Relaxed structures: BaAu2SiS3Se

The S and Se atoms of BaAu2SiS3Se were arranged in different patterns on the sites that they share. All patterns used one cell of 16 atoms with 8 of these sites, and the atoms and the lattice relaxed.

BaAu2SiS3Se (P1), P1 order with 50% unlike pairs, relaxed in HSE06 (VASP):
16
Lattice="-1.2837 6.4235 0.434 -3.1227 -2.6248 5.0952 8.5072 3.4394 4.5864" pbc="T T T"
S 2.221 1.879 2.319
S -1.57 -0.176 2.839
Ba -1.137 3.048 2.788
S 3.603 6.067 2.802
Si 1.468 6.226 2.798
S 0.528 5.325 4.498
Au 2.108 3.705 5.045
Au -3.065 -2.539 5.083
Au -1.132 -0.344 5.128
Au 4.041 5.9 5.091
Se 4.042 2.304 5.563
Se -2.415 2.484 6.035
Ba 2.197 0.243 7.412
Si 4.802 3.422 7.422
S 4.271 5.498 7.377
S 3.862 2.52 9.122

BaAu2SiS3Se (P1), P1 order with 50% unlike pairs, relaxed in PBEsol (GPAW):
16
Lattice="-1.1545 6.2844 0.2489 -3.0106 -2.7479 4.9845 8.4964 3.4034 4.5653" pbc="T T T"
S 2.227 1.883 2.333
Ba -1.007 2.916 2.591
S 3.741 5.888 2.608
Si 1.594 6.074 2.622
S -1.436 -0.33 2.693
S 0.621 5.198 4.338
Au 2.211 3.579 4.913
Au 4.153 5.713 4.922
Au -2.965 -2.638 4.998
Au -1.023 -0.504 5.007
Se 4.149 2.148 5.402
Se -2.181 2.215 5.736
Ba 2.313 0.101 7.241
S 4.392 5.353 7.233
Si 4.914 3.26 7.273
S 3.941 2.383 8.989

BaAu2SiS3Se (P1), P1 order with 50% unlike pairs, relaxed in r2SCAN (VASP):
16
Lattice="-1.2453 6.4016 0.3847 -3.1062 -2.6693 5.0807 8.4909 3.4418 4.5621" pbc="T T T"
S 2.207 1.88 2.318
Ba -1.104 3.019 2.732
S 3.637 6.026 2.745
Si 1.498 6.201 2.748
S -1.539 -0.231 2.812
S 0.551 5.314 4.461
Au 2.124 3.687 5.006
Au 4.06 5.857 5.041
Au -3.052 -2.569 5.073
Au -1.116 -0.399 5.108
Se 4.055 2.271 5.511
Se -2.366 2.416 5.962
S 4.276 5.467 7.332
Ba 2.211 0.204 7.361
Si 4.813 3.386 7.377
S 3.866 2.5 9.09

BaAu2SiS3Se (C2), C2 order with 50% unlike pairs, relaxed in PBEsol (GPAW):
{"group": "C2", "cell": {"a": 10.365, "b": 7.557, "c": 10.23, "beta": 103.55}, "sites": [["Au", "4c", 0.0833, 0.408, 0.4058], ["Au", "4c", 0.0859, 0.9012, 0.9069], ["Ba", "2a", 0, 0.4083, 0], ["Ba", "2b", 0, 0.9214, 0.5], ["S", "4c", 0.0796, 0.2372, 0.7392], ["S", "4c", 0.0797, 0.7367, 0.2363], ["S", "4c", 0.2324, 0.0717, 0.068], ["Se", "4c", 0.2317, 0.593, 0.5762], ["Si", "4c", 0.2491, 0.9055, 0.2423]]}

BaAu2SiS3Se (C2), C2 order with 50% unlike pairs, relaxed in r2SCAN (VASP):
{"group": "C2", "cell": {"a": 10.382, "b": 7.912, "c": 10.237, "beta": 103.92}, "sites": [["Au", "4c", "1/12", 0.5927, 0.9048], ["Au", "4c", 0.0866, 0.0887, 0.407], ["Ba", "2a", 0, 0.1007, 0], ["Ba", "2b", 0, 0.5929, 0.5], ["S", "4c", 0.0795, 0.9314, 0.7337], ["S", "4c", 0.0803, 0.4301, 0.2372], ["S", "4c", 0.2325, 0.2488, 0.5692], ["Se", "4c", 0.2311, 0.7679, 0.0752], ["Si", "4c", 0.2493, 0.0905, 0.7428]]}

BaAu2SiS3Se (P1), P1 order with 40% unlike pairs, relaxed in HSE06 (VASP):
16
Lattice="-1.2562 6.3805 0.4139 -3.2013 -2.6027 5.0616 8.5674 3.3765 4.6352" pbc="T T T"
Au -1.071 6.398 0.515
S 2.259 1.866 2.365
S 3.638 5.984 2.801
Si 1.502 6.161 2.796
S -1.564 -0.114 2.862
Ba -1.121 3.116 2.865
Se 7.059 5.07 4.199
S 0.582 5.302 4.536
Au -1.167 -0.314 5.149
Au 2.164 3.682 5.088
Au 4.101 5.869 5.091
Se 4.105 2.292 5.603
S -2.427 2.493 6.145
Ba 2.157 0.214 7.372
Si 4.87 3.432 7.444
S 4.334 5.503 7.392

BaAu2SiS3Se (P1), P1 order with 40% unlike pairs, relaxed in PBEsol (GPAW):
16
Lattice="-1.1262 6.2603 0.2584 -3.0644 -2.7076 4.9382 8.542 3.3675 4.6629" pbc="T T T"
S 2.245 1.875 2.388
S -1.415 -0.226 2.715
Ba -0.983 3.003 2.744
S 3.776 5.854 2.651
Si 1.627 6.039 2.651
Se 7.027 5.058 4.229
S 0.682 5.2 4.403
Au -1.054 -0.436 5.026
Au 2.278 3.58 4.969
Au 4.2 5.726 4.968
Au -3.987 3.569 5.287
Se 4.225 2.172 5.481
S -2.145 2.243 5.866
Ba 2.283 0.117 7.244
Si 4.979 3.317 7.338
S 4.43 5.399 7.298

BaAu2SiS3Se (P1), P1 order with 40% unlike pairs, relaxed in r2SCAN (VASP):
16
Lattice="-1.2184 6.3592 0.3816 -3.1773 -2.6325 5.0396 8.559 3.3907 4.6379" pbc="T T T"
S 2.243 1.873 2.369
S -1.531 -0.156 2.832
S 3.676 5.959 2.771
Si 1.536 6.144 2.764
Ba -1.083 3.092 2.851
Se 7.054 5.087 4.208
S 0.609 5.3 4.514
Au -1.145 -0.35 5.124
Au 2.188 3.676 5.065
Au 4.117 5.847 5.068
Au -4.201 3.746 5.517
Se 4.132 2.279 5.569
S -2.356 2.44 6.084
Ba 2.18 0.202 7.338
Si 4.89 3.417 7.422
S 4.344 5.49 7.375

BaAu2SiS3Se (C2), C2 order with 40% unlike pairs, relaxed in HSE06 (VASP):
{"group": "C2", "cell": {"a": 10.251, "b": 8.011, "c": 10.342, "beta": 103.81}, "sites": [["Au", "4c", 0.148, 0.8473, 0.8365], ["Au", "4c", 0.1632, 0.3433, 0.3355], ["Ba", "4c", 0.2445, 0.344, 0.7396], ["S", "4c", 0.0103, 0.0048, 0.6684], ["S", "4c", 0.0179, 0.4996, 0.1728], ["S", "4c", 0.1726, 0.6878, 0.5187], ["Se", "4c", 0.1828, 0.1746, 0.0161], ["Si", "2a", 0, 0.3454, 0], ["Si", "2b", 0, 0.8457, 0.5]]}

BaAu2SiS3Se (C2), C2 order with 40% unlike pairs, relaxed in PBEsol (GPAW):
{"group": "C2", "cell": {"a": 10.226, "b": 7.569, "c": 10.352, "beta": 103.54}, "sites": [["Au", "4c", 0.1482, 0.8498, 0.8349], ["Au", "4c", 0.1641, 0.3451, 0.3343], ["Ba", "4c", 0.244, 0.3375, 0.7389], ["S", "4c", 0.0073, 0.0166, 0.6676], ["S", "4c", 0.0165, 0.5129, 0.1731], ["S", "4c", 0.1732, 0.6755, 0.5194], ["Se", "4c", 0.1829, 0.1633, 0.0173], ["Si", "2a", 0, 0.3471, 0], ["Si", "2b", 0, 0.8449, 0.5]]}

BaAu2SiS3Se (C2), C2 order with 40% unlike pairs, relaxed in r2SCAN (VASP):
{"group": "C2", "cell": {"a": 10.238, "b": 7.92, "c": 10.361, "beta": 103.89}, "sites": [["Au", "4c", 0.148, 0.8472, 0.8351], ["Au", "4c", 0.1637, 0.3443, 0.3352], ["Ba", "4c", 0.2437, 0.3416, 0.7389], ["S", "4c", 0.0101, 0.0078, 0.6679], ["S", "4c", 0.0188, 0.5038, 0.1728], ["S", "4c", 0.1727, 0.6843, 0.5196], ["Se", "4c", 0.1829, 0.172, 0.0168], ["Si", "2a", 0, 0.3465, 0], ["Si", "2b", 0, 0.8454, 0.5]]}
